Crystal record: RbLaSeTe (R3m)

This crystal was built from CsLaSeTe (R3m) by replacing Cs by Rb.

The geometry is from r2SCAN (VASP, 450 eV cutoff) under symmetry constraints. Values from the hybrid HSE06 (VASP) follow a separate relaxation.

Computing times, on virtual CPUs of a shared Intel Xeon server
Method | k-points | One run
r2SCAN (VASP) | 7×7×7 | not given
TASK (GPAW) | 7×7×7 | 14 min on 2 CPUs
mBJ (VASP) | 7×7×7 | not given
HSE06 (VASP) | 4×4×4 | not given
LC-ωPBE (VASP) | 4×4×4 | not given
RPA@r2SCAN (VASP) | n/a | not given
One run is the wall time to compute the 4-atom cell from scratch, at fixed geometry with those k-points, plus any analysis of its bands, orbitals and charges, which differs between methods. Semilocal runs correct the energies, forces and stresses of HSE06 (VASP) and LC-ωPBE (VASP) for a coarse k-mesh, and a single run's time leaves them out. The RPA's time for a cell covers about twenty starts of its program, on the primitive cell and several k-meshes, which count as one run.

Spin-orbit coupling is left out of the properties listed below, though the crystal holds Te. For the thermal conductivity, force constants were fitted to randomly displaced supercells, with k-meshes of their own, for the phonons' Boltzmann equation with three-phonon, four-phonon and isotope scattering. The crystal is perfect, ordered and at its 0 K volume, and conduction and scattering by electrons are left out. With r2SCAN or PBEsol, half of about 90 measured crystals came within a fifth and nine in ten within a factor of 2, not counting the softest and most anharmonic, for which no value is given. Where no program gave Born charges under r2SCAN, PBEsol's were used, which in eleven tests changed a value by up to 4%. A random alloy can conduct several times less than an ordered one, and tens of times less if its masses differ widely. A learned potential lacks long-range dipole forces, and is typically 10 to 25% from DFT. The HSE06 k-mesh is coarse, which can put its gap about 0.05 eV off.

The crystal is trigonal (R3m). Its primitive cell in POSCAR format:
RbLaSeTe
1.0
2.2971 3.9786 0
-2.2971 3.9786 0
0 -2.6524 8.2435
Se Te Rb La
1 1 1 1
Direct
0.2371 0.2371 0.7112
0.767 0.767 0.3011
0.9993 0.9993 0.9979
0.5088 0.5088 0.5265

At 0 K, r2SCAN finds no imaginary vibration at the zone centre. The RPA's numerical error is about 5 meV per atom in a crystal with a clear gap and 15 in one without, or at times three times that, so it doesn't resolve smaller differences. In RPA@r2SCAN (VASP), at the r2SCAN geometry, this crystal's formation energy from the elements is −1.824 eV/atom.

Property | Method and value
Band gap (eV) | r2SCAN gives 2.14, HSE06 gives 2.46
Formation energy (eV/atom) | r2SCAN gives −1.926, HSE06 gives −1.856
Volume per atom (Å³) | r2SCAN gives 37.67, HSE06 gives 37.55
Mean lattice thermal conductivity at 300 K (W/(m K)) | r2SCAN gives 1.96

In r2SCAN the gap is indirect; the valence edge is mainly Te p; the conduction edge is mainly La d. LC-ωPBE typically makes a semiconductor's gap 4.5 eV too wide. The hybrid LC-ωPBE in the program VASP disagrees on the band gap, giving 6.92 eV. The machine-learned potential PET-OMAD-S disagrees on the mean lattice thermal conductivity at 300 K, giving 1.28 W/(m K).